Relaxed structures: Na2CdTiO4

In Na2CdTiO4, one O atom in 16 was replaced by N, F or P. All runs used one cell of 32 atoms, in which the atoms and the lattice relaxed.

Na2CdTiO4 (I-4), relaxed in HISS:
{"group": "I-4", "cell": {"a": 5.083, "c": 9.23}, "sites": [["Cd", "2b", 0, 0, 0.5], ["Na", "2a", 0, 0, 0], ["Na", "2d", 0, 0.5, 0.75], ["O", "8g", 0.1957, 0.7177, 0.3614], ["Ti", "2c", 0, 0.5, 0.25]]}

N substituting for O in Na2CdTiO4 (I-4), 1 in 16, spin-polarized, relaxed in r2SCAN:
32
Lattice="5.0981 -5.0995 0.029 5.1107 5.1121 0.0211 0.0514 5.0986 9.2666" pbc="T T T"
Cd 2.558 -2.509 0.034
Na 5.131 5.113 0.069
O 6.199 -1.516 1.295
O 3.997 1.55 1.287
O 9.092 1.559 1.328
O 6.232 3.594 1.337
Ti 5.095 -2.534 2.334
Na 2.559 0.022 2.335
Na 7.65 0.007 2.316
Ti 5.098 2.564 2.334
O 1.016 1.462 3.328
O 4.066 3.683 3.334
O 4.071 -1.428 3.376
O 6.11 1.436 3.359
Cd 5.152 -0.029 4.648
Na 2.574 2.536 4.636
Na 7.674 2.485 4.625
Cd 5.147 5.089 4.645
O 3.72 1.017 5.933
O 1.479 4.074 5.93
O 3.685 6.126 5.923
N 6.553 4.105 5.962
Na 5.144 2.472 7.007
Ti 2.601 5.089 6.958
Ti 7.756 5.161 7.046
Na 5.145 7.649 6.967
O 6.696 1.084 8.049
O 3.644 3.979 7.975
O 8.767 4.025 8.066
O 6.698 6.238 8.052
Cd 7.708 2.565 9.292
Na 5.144 5.108 9.287

N substituting for O in Na2CdTiO4 (I-4), 1 in 16, spin-polarized, relaxed in PBEsol:
32
Lattice="5.1032 -5.1021 0.0294 5.1094 5.1082 0.0184 0.0463 5.0951 9.2298" pbc="T T T"
Cd 2.56 -2.509 0.034
Na 5.094 0.003 0.023
Na 5.13 5.109 0.063
O 6.21 -1.53 1.291
O 3.991 1.554 1.282
O 9.088 1.559 1.315
O 6.236 3.582 1.326
Ti 5.097 -2.539 2.325
Na 2.556 0.02 2.33
Na 7.656 0.002 2.311
Ti 5.098 2.562 2.325
O 6.104 1.429 3.347
O 1 1.451 3.318
O 4.077 3.687 3.323
O 4.08 -1.426 3.361
Cd 5.153 -0.034 4.628
Na 2.57 2.534 4.614
Na 7.674 2.484 4.61
Cd 5.156 5.078 4.641
O 3.721 1.005 5.901
O 1.468 4.077 5.902
N 6.554 4.116 5.938
O 3.684 6.112 5.892
Ti 2.595 5.085 6.927
Na 5.14 7.64 6.935
Na 5.147 2.474 6.97
Ti 7.756 5.15 7.016
O 3.63 3.97 7.943
O 6.702 1.085 8.013
O 8.76 4.006 8.032
O 6.702 6.233 8.02
Cd 7.708 2.557 9.255

N substituting for O in Na2CdTiO4 (I-4), 1 in 16, spin-polarized, relaxed in HSE06:
32
Lattice="5.104 -5.1065 0.0251 5.1154 5.118 0.0222 0.0479 5.1096 9.3213" pbc="T T T"
Cd 2.562 -2.514 0.031
Na 5.135 5.119 0.068
O 6.206 -1.536 1.303
O 4.003 1.567 1.299
O 9.105 1.579 1.337
O 6.235 3.578 1.343
Ti 5.103 -2.537 2.345
Na 2.56 0.019 2.35
Na 7.66 0.005 2.327
Ti 5.104 2.566 2.347
O 1.003 1.465 3.344
O 4.098 -1.434 3.391
O 6.099 1.439 3.374
O 4.09 3.684 3.351
Na 7.681 2.485 4.649
Cd 5.151 -0.024 4.673
Na 2.573 2.545 4.666
Cd 5.144 5.103 4.67
O 3.721 1.004 5.974
O 1.476 4.103 5.969
N 6.563 4.133 5.986
O 3.681 6.118 5.961
Na 5.149 2.483 7.037
Ti 2.598 5.101 7
Na 5.145 7.663 7.009
Ti 7.761 5.172 7.087
O 3.624 3.99 8.019
O 6.717 1.091 8.088
O 8.749 4.035 8.111
O 6.72 6.248 8.096
Cd 7.712 2.569 9.348
Na 5.147 5.119 9.343

N substituting for O in Na2CdTiO4 (I-4), 1 in 16, spin-polarized, relaxed in HISS:
32
Lattice="5.0847 -5.0873 0.0247 5.097 5.0996 0.0231 0.049 5.092 9.2742" pbc="T T T"
Cd 2.551 -2.507 0.032
Na 5.117 5.102 0.07
O 6.185 -1.535 1.294
O 3.987 1.569 1.29
O 9.07 1.579 1.33
O 6.215 3.561 1.337
Ti 5.085 -2.528 2.333
Na 2.554 0.019 2.335
Na 7.63 0.006 2.315
Ti 5.085 2.557 2.336
O 0.996 1.457 3.328
O 4.08 3.673 3.337
O 4.09 -1.427 3.377
O 6.071 1.433 3.36
Na 2.564 2.535 4.643
Na 7.654 2.475 4.624
Cd 5.122 5.087 4.642
Cd 5.132 -0.022 4.651
O 3.709 0.997 5.943
O 1.471 4.095 5.936
O 3.672 6.091 5.931
N 6.537 4.121 5.952
Na 5.128 2.475 7.003
Ti 2.59 5.084 6.965
Na 5.128 7.637 6.977
Ti 7.733 5.154 7.052
O 6.698 1.092 8.048
O 3.605 3.977 7.984
O 8.713 4.022 8.073
O 6.703 6.228 8.058
Cd 7.684 2.561 9.3
Na 5.129 5.103 9.296

F substituting for O in Na2CdTiO4 (I-4), 1 in 16, relaxed in r2SCAN:
32
Lattice="5.0955 -5.079 0.0214 5.1079 5.0913 0.0139 0.0385 5.0781 9.3979" pbc="T T T"
Cd 2.567 -2.491 0.037
Cd 2.552 2.521 0.033
Na 0.029 0.012 0.059
O 6.191 -1.494 1.282
O 4.017 1.524 1.296
O 9.094 1.553 1.341
O 6.219 3.574 1.337
Ti 5.104 -2.508 2.342
Na 7.623 0.014 2.315
Na 2.565 0.013 2.361
Ti 5.098 2.549 2.353
O 1.044 1.47 3.349
O 4.087 -1.417 3.402
O 6.113 1.454 3.409
O 4.037 3.647 3.356
Na 7.688 2.505 4.646
Cd 5.01 5.155 4.606
Cd 5.16 -0.023 4.7
Na 2.558 2.537 4.704
O 3.661 0.966 6.035
O 1.48 4.077 6.028
O 3.676 6.152 6.04
F 6.633 3.885 6.136
Na 5.077 2.473 7.116
Ti 2.583 5.096 7.064
Na 5.166 7.631 7.067
Ti 7.746 5.1 7.155
O 6.653 1.108 8.136
O 3.62 3.984 8.087
O 6.71 6.179 8.132
O 8.738 4.018 8.172
Na 5.126 5.092 9.403

F substituting for O in Na2CdTiO4 (I-4), 1 in 16, relaxed in PBEsol:
32
Lattice="5.1012 -5.0883 0.0151 5.1191 5.1061 0.0151 0.0368 5.097 9.3421" pbc="T T T"
Cd 2.572 -2.5 0.041
Cd 2.558 2.527 0.032
Na 0.03 0.01 0.056
O 6.202 -1.509 1.272
O 4.025 1.541 1.287
O 9.108 1.562 1.339
O 6.238 3.58 1.333
Ti 5.114 -2.517 2.329
Na 2.577 0.016 2.345
Na 7.627 0.013 2.29
Ti 5.111 2.558 2.34
O 1.046 1.465 3.342
O 4.053 3.658 3.345
O 4.105 -1.42 3.386
O 6.118 1.457 3.391
Cd 4.982 5.194 4.549
Na 7.7 2.517 4.615
Cd 5.167 -0.018 4.67
Na 2.563 2.55 4.678
O 3.67 0.968 5.991
O 1.485 4.101 5.991
O 3.697 6.164 6.008
F 6.619 3.953 6.063
Ti 2.59 5.114 7.025
Na 5.179 7.662 7.028
Na 5.078 2.487 7.072
Ti 7.753 5.121 7.102
O 3.616 3.996 8.045
O 6.67 1.126 8.078
O 8.739 4.029 8.111
O 6.734 6.207 8.085
Na 5.134 5.112 9.348

F substituting for O in Na2CdTiO4 (I-4), 1 in 16, relaxed in HSE06:
32
Lattice="5.1119 -5.0899 0.0286 5.1209 5.0988 0.0191 0.0482 5.0854 9.4402" pbc="T T T"
Cd 2.572 -2.492 0.04
Cd 2.564 2.524 0.036
Na 0.04 0.016 0.075
O 6.209 -1.513 1.284
O 4.032 1.543 1.303
O 9.118 1.58 1.353
O 6.237 3.558 1.353
Ti 5.122 -2.508 2.348
Na 7.638 0.015 2.324
Na 2.575 0.012 2.381
Ti 5.109 2.552 2.366
O 1.029 1.477 3.343
O 4.125 -1.418 3.415
O 6.104 1.457 3.427
O 4.055 3.655 3.357
Cd 5.017 5.167 4.616
Cd 5.178 -0.026 4.73
Na 2.565 2.537 4.725
Na 7.712 2.504 4.666
O 3.682 0.942 6.08
O 1.488 4.104 6.058
O 3.684 6.144 6.067
F 6.688 3.876 6.221
Ti 2.595 5.103 7.097
Na 5.189 7.637 7.094
Na 5.099 2.468 7.165
Ti 7.79 5.1 7.215
O 3.613 3.989 8.123
O 6.706 1.103 8.187
O 8.773 4.031 8.239
O 6.762 6.181 8.184
Na 5.144 5.096 9.448

P substituting for O in Na2CdTiO4 (I-4), 1 in 16, spin-polarized, relaxed in r2SCAN:
32
Lattice="5.1862 -5.1686 0.0362 5.2637 5.2458 0.0413 0.1091 5.2122 9.1417" pbc="T T T"
Cd 2.561 -2.443 0.12
Na 5.348 5.259 0.284
O 6.304 -1.527 1.13
O 4.147 1.681 1.169
O 9.295 1.713 1.377
O 6.432 3.741 1.478
Na 7.752 0.004 2.113
Ti 5.236 -2.487 2.252
Na 2.682 0.114 2.331
Ti 5.201 2.657 2.296
O 6.194 1.441 3.238
O 1.06 1.565 3.235
O 4.1 3.796 3.207
O 4.257 -1.359 3.301
Na 8.035 2.343 4.186
Cd 5.242 5.265 4.446
Cd 5.289 0.053 4.636
Na 2.671 2.637 4.611
O 3.796 6.262 5.838
O 3.836 1.09 5.916
P 6.659 3.917 5.935
O 1.551 4.204 5.874
Ti 2.708 5.212 6.878
Na 5.34 7.863 6.869
Ti 8.103 5.413 7.127
Na 5.113 2.304 7.366
O 3.735 4.088 7.897
O 6.919 1.062 8.075
O 9.131 4.298 8.123
O 6.984 6.487 8.051
Cd 7.953 2.694 9.07
Na 5.308 5.283 9.079

P substituting for O in Na2CdTiO4 (I-4), 1 in 16, spin-polarized, relaxed in PBEsol:
32
Lattice="5.1742 -5.1522 0.033 5.2551 5.2327 0.0414 0.1078 5.2004 9.1478" pbc="T T T"
Cd 2.559 -2.441 0.108
Na 5.344 5.25 0.283
O 6.294 -1.525 1.139
O 4.129 1.692 1.175
O 9.269 1.717 1.377
O 6.43 3.724 1.468
Na 7.739 0.003 2.121
Ti 5.221 -2.482 2.255
Na 2.675 0.115 2.338
Ti 5.194 2.658 2.296
O 6.173 1.437 3.241
O 1.045 1.55 3.245
O 4.11 3.801 3.218
O 4.251 -1.348 3.303
Na 8.023 2.331 4.182
Cd 5.251 5.243 4.477
Cd 5.274 0.057 4.633
Na 2.664 2.638 4.61
O 3.798 6.247 5.841
O 3.818 1.076 5.905
P 6.659 3.896 5.943
O 1.542 4.208 5.875
Ti 2.701 5.208 6.878
Na 5.322 7.851 6.867
Ti 8.084 5.398 7.13
Na 5.097 2.297 7.345
O 3.722 4.076 7.893
O 6.968 6.478 8.047
O 6.909 1.079 8.072
O 9.11 4.288 8.128
Cd 7.93 2.7 9.075
Na 5.292 5.273 9.087

P substituting for O in Na2CdTiO4 (I-4), 1 in 16, spin-polarized, relaxed in HSE06:
32
Lattice="5.185 -5.1714 0.0397 5.2496 5.2358 0.051 0.1132 5.2138 9.2639" pbc="T T T"
Cd 2.573 -2.451 0.116
Na 5.336 5.25 0.269
O 6.303 -1.539 1.178
O 4.134 1.677 1.218
O 9.29 1.719 1.403
O 6.406 3.706 1.476
Na 7.749 -0.001 2.171
Ti 5.231 -2.493 2.29
Ti 5.193 2.647 2.333
Na 2.668 0.092 2.377
O 6.17 1.445 3.295
O 1.041 1.563 3.267
O 4.114 3.784 3.254
O 4.267 -1.374 3.351
Na 8.013 2.329 4.287
Cd 5.22 5.265 4.507
Cd 5.284 0.042 4.695
Na 2.668 2.631 4.679
O 3.787 6.236 5.921
O 3.849 1.067 6.013
P 6.665 3.952 5.996
O 1.549 4.225 5.957
Ti 2.703 5.214 6.971
Na 5.332 7.852 6.971
Ti 8.102 5.406 7.241
Na 5.132 2.326 7.414
O 3.714 4.094 8
O 6.935 1.081 8.163
O 9.092 4.276 8.237
O 6.995 6.476 8.164
Cd 7.947 2.677 9.237
Na 5.305 5.276 9.223

P substituting for O in Na2CdTiO4 (I-4), 1 in 16, spin-polarized, relaxed in HISS:
32
Lattice="5.1723 -5.1581 0.0403 5.2316 5.2171 0.0508 0.1111 5.1971 9.2027" pbc="T T T"
Cd 2.562 -2.445 0.115
Na 5.318 5.234 0.271
O 6.287 -1.543 1.163
O 4.119 1.675 1.21
O 9.259 1.719 1.39
O 6.386 3.686 1.468
Na 7.727 -0.005 2.149
Ti 5.218 -2.486 2.274
Ti 5.176 2.636 2.32
Na 2.658 0.09 2.363
O 1.028 1.555 3.246
O 4.103 3.773 3.235
O 4.263 -1.37 3.33
O 6.146 1.435 3.273
Na 7.993 2.307 4.247
Cd 5.2 5.246 4.477
Cd 5.267 0.042 4.666
Na 2.657 2.62 4.651
P 6.654 3.933 5.945
O 1.539 4.217 5.915
O 3.776 6.205 5.876
O 3.843 1.059 5.978
Ti 2.694 5.195 6.925
Na 5.312 7.826 6.926
Ti 8.075 5.385 7.194
Na 5.12 2.318 7.378
O 3.695 4.077 7.949
O 6.924 1.075 8.114
O 6.975 6.453 8.113
O 9.055 4.262 8.193
Cd 7.927 2.663 9.178
Na 5.286 5.259 9.165
